Triclinic Y4PdAuPb2 from first principles

Y4PdAuPb2 was derived from Y2PdGe (P21/m) by replacing Ge by Pb, then making a 2 + 2 superlattice of Pd and Au (010) planes (on the ordered crystal's own axes).

How was it computed?
r2SCAN: meta-GGA DFT (VASP), gave the structure
PBEsol: plane-wave DFT (VASP), relaxed for itself
PET-OMAD-S: machine-learned potential, relaxed for itself
OFR2: meta-GGA DFT (VASP), at the r2SCAN geometry

Computing times, on virtual CPUs of a shared Intel Xeon server
Method | k-points | One run
r2SCAN (VASP) | 6×4×4 | not given
r2SCAN (GPAW) | 6×4×4 | 25 min on 8 CPUs
PBEsol (VASP) | 6×4×4 | not given
OFR2 (VASP) | 6×4×4 | not given
PET-OMAD-S | n/a | under 1 s on 1 CPU
One run is the wall time to compute the 16-atom cell from scratch, at fixed geometry with those k-points, plus any analysis of its bands, orbitals and charges, which differs between methods.

OFR2 is an orbital-free form of r2SCAN, made for metals, which takes the density's Laplacian in place of the kinetic energy density. The density of states is a broadened average over interpolated bands, and can be 20% or more from the value at the Fermi level itself.

Where are the atoms?
data_Y4PdAuPb2
_symmetry_space_group_name_H-M 'P-1'
_symmetry_Int_Tables_number 2
_cell_length_a 6.136
_cell_length_b 8.114
_cell_length_c 8.987
_cell_angle_alpha 90.03
_cell_angle_beta 90.02
_cell_angle_gamma 110.42
loop_
_atom_site_label
_atom_site_fract_x
_atom_site_fract_y
_atom_site_fract_z
Pb1 0.3193 0.2032 0.3737
Pb2 0.3232 0.2116 0.8765
Y1 0.2102 0.4443 0.6275
Y2 0.203 0.4426 0.1232
Y3 0.7727 0.0883 0.366
Y4 0.2279 0.9112 0.1161
Au1 0.3179 0.7052 0.3758
Pd1 0.6744 0.2995 0.1256

What does the calculation predict?
Method | Formation energy (eV/atom) | Volume per atom (Å³) | Bulk modulus (GPa) | Density of states within 0.4 eV of E_F (states/eV per atom)
r2SCAN | −0.842 | 26.20 | n/a | 0.60
PBEsol | −0.734 | 25.20 | n/a | 0.66
PET-OMAD-S | −0.744 | 25.24 | 69 | n/a
OFR2 | n/a | n/a | n/a | 0.65

It has no band gap in r2SCAN.

What is known of its stability?
At 0 K, PET-OMAD-S finds no imaginary vibration in a supercell of 32 atoms.